Crystal record: CaMg2P2 (P-3m1)

This crystal was built from CaBe2P2 (P-3m1) by replacing Be by Mg.

Method
PBEsol: plane-wave DFT (VASP), gave the structure
G0W0@PBEsol: many-body GW (VASP), at the PBEsol geometry
PET-OMat-S: machine-learned potential, relaxed for itself

Computing times, on virtual CPUs of a shared Intel Xeon server
Method | k-points | One run
PBEsol (VASP) | 8×8×4 | not given
r2SCAN (GPAW) | 8×8×4 | 2.2 min on 2 CPUs
HSE06@PBE (GPAW) | 5×5×2 | 49 s on 2 CPUs
G0W0@PBEsol (VASP) | 4×4×2 | not given
PET-OMat-S | n/a | under 1 s on 1 CPU
One run is the wall time to compute the 5-atom cell from scratch, at fixed geometry with those k-points, plus any analysis of its bands, orbitals and charges, which differs between methods.

The G0W0@PBEsol gap is rough, as its k-mesh is coarse. The formation energy's elemental references include orthorhombic P. For the thermal conductivity, force constants were fitted to randomly displaced supercells, with k-meshes of their own, for the phonons' Boltzmann equation with three-phonon, four-phonon and isotope scattering. The crystal is perfect, ordered and at its 0 K volume, and conduction by electrons is left out. With PBEsol, half of 51 measured crystals came within a fifth and nine in ten within a factor of 1.7, not counting the softest and most anharmonic, for which no value is given. A random alloy can conduct several times less than an ordered one. A learned potential lacks long-range dipole forces, and is typically 10 to 25% from DFT.

Structure
The crystal is trigonal (P-3m1). Its primitive cell in fractional coordinates:
a, b, c = 4.216, 4.216, 6.87 Å; α, β, γ = 90°, 90°, 120°
Mg 0.6667 0.3333 0.3643
Mg 0.3333 0.6667 0.6357
P 0.6667 0.3333 0.75
P 0.3333 0.6667 0.25
Ca 0 0 0

Stability
At 0 K, PBEsol finds no imaginary vibration at the zone centre.

Properties
Property | PBEsol | G0W0@PBEsol | PET-OMat-S
Band gap (eV) | 1.26 | 2.28 | n/a
Formation energy (eV/atom) | −0.973 | n/a | −0.972
Volume per atom (Å³) | 21.15 | n/a | 21.78
Mean lattice thermal conductivity at 300 K (W/(m K)) | 7.50 | n/a | 6.62

In PBEsol the gap is indirect; the valence edge is mainly P p.